Crystal record: TiZn5 (Cmmm)

TiZn5 was modelled from HfPd5 (Cmmm) by replacing Pd by Zn, then replacing Hf by Ti.

Method
We optimised the atoms and lattice with plane-wave r2SCAN, keeping the symmetry. For comparison we relaxed it with the hybrid HSE06, PBEsol and the machine-learned potential PET-MAD-S 1.6.

Computing times, on virtual CPUs of a shared AMD EPYC server
Method | k-points | One run
r2SCAN | 9×9×9 | 65 s on 1 CPU
PBEsol | 9×9×9 | 40 s on 1 CPU
r2SCAN+SOC | 9×9×9 | 72 s on 2 CPUs
HSE06 | 7×7×7 | 49 s on 4 CPUs
PET-MAD-S 1.6 | n/a | under 1 s on 1 CPU
PBEsol+DMFT (w2dynamics) | 10×8×10 | not given
One run is the wall time to compute the 6-atom cell from scratch, at fixed geometry with those k-points, plus any analysis of its bands, orbitals and charges, which differs between methods. DMFT's k-points and times are for primitive cells, which can have fewer atoms, and one run covers its bands and all the iterations of its loop.

HSE06 tends to make a metal's bands too wide and its moments too large, so a GGA is often nearer to measurement. The density of states is a broadened average over interpolated bands, and can be 20% or more from the value at the Fermi level itself.

Structure
{"space_group": "Cmmm (No. 65)", "abc_angstrom": [3.905, 11.131, 3.985], "angles": [90, 90, 90], "sites": [["Zn", "2c", 0, 0.5, 0.5], ["Zn", "4i", 0, 0.3249, 0], ["Zn", "4j", 0, 0.163, 0.5], ["Ti", "2a", 0, 0, 0]]}

Properties
Property | r2SCAN | HSE06 | PBEsol | PET-MAD-S 1.6
Formation energy (eV/atom) | −0.139 | −0.102 | −0.137 | −0.167
Volume per atom (Å³) | 14.43 | 14.97 | 14.19 | 14.48
Bulk modulus (GPa) | n/a | 93 | 107 | 90
Density of states at E_F (states/eV per atom) | 0.43 | 0.40 | 0.44 | n/a
Shear modulus (GPa) | n/a | 51 | 56 | 46
Debye temperature from elasticity (K) | n/a | 364 | 380 | 344
Highest phonon at Γ (cm⁻¹) | 273 | 266 | 271 | 271

It has no band gap in r2SCAN, and the states at the Fermi level are mainly Ti d and Zn p. It has none in HSE06 either. Dynamical mean-field theory (PBEsol+DMFT in w2dynamics; U = 3.7 eV and J = 0.57 eV on Ti d) describes the paramagnet at 600 K. Such results depend on U and J. The paramagnet is a Fermi liquid. It has a mass enhancement of 1.3 and no large unscreened d moment.

Stability
At 0 K, r2SCAN finds no imaginary vibration at the zone centre.